Computed properties of Ti4Si2SnPb (P2/m)

This crystal was derived from Ti2CSn (R-3m) by replacing 50% of the Sn by Pb in an ordered pattern, then replacing C by Si.

r2SCAN: meta-GGA DFT (our DFT code), gave the structure
HSE06: hybrid DFT (our DFT code), relaxed for itself
PBEsol: plane-wave DFT (our DFT code), relaxed for itself
MACE-MPA-0: machine-learned potential, relaxed for itself

Computing times, on virtual CPUs of a shared AMD EPYC server
Method | k-points | One run
r2SCAN (our DFT code) | 11×7×5 | 77 s on 1 CPU
r2SCAN (GPAW) | 11×7×5 | not given
PBEsol (our DFT code) | 11×7×5 | 58 s on 1 CPU
MS0 (VASP) | 11×7×5 | not given
HSE06 (our DFT code) | 9×6×4 | 71 s on 4 CPUs
MACE-MPA-0 | n/a | under 1 s on 1 CPU
One run is the wall time to compute the 8-atom cell from scratch, at fixed geometry with those k-points, plus any analysis of its bands, orbitals and charges, which differs between methods.

HSE06 tends to make a metal's bands too wide and its moments too large, so a GGA is often nearer to measurement. The density of states is a broadened average over interpolated bands, and can be 20% or more from the value at the Fermi level itself.

The crystal is monoclinic (P2/m). Its primitive cell in POSCAR format:
Ti4Si2SnPb
1.0
3.5114 0 0
0 -6.076 0.002
0 2.0278 -7.1501
Si Ti Pb Sn
2 4 1 1
Direct
0.5 0 0.5
0 0.5 0.5
0 0.7641 0.2987
0.5 0.2692 0.3013
0 0.2359 0.7013
0.5 0.7308 0.6987
0 0 0
0.5 0.5 0

Property | r2SCAN | HSE06 | PBEsol | MACE-MPA-0
Formation energy (eV/atom) | −0.292 | −0.278 | −0.319 | −0.255
Volume per atom (Å³) | 19.07 | 18.74 | 18.52 | 18.94
Bulk modulus (GPa) | n/a | 103 | 100 | 75
Density of states at E_F (states/eV per atom) | 0.63 | 0.49 | 0.58 | n/a
Shear modulus (GPa) | n/a | 28 | 35 | 19
Debye temperature from elasticity (K) | n/a | 266 | 296 | 217
Highest phonon at Γ (cm⁻¹) | n/a | 444 | 440 | 344

It has no band gap in r2SCAN, and the states at the Fermi level are mainly Ti d. It has none in HSE06 either.

At 0 K, PBEsol finds no imaginary vibration at the zone centre.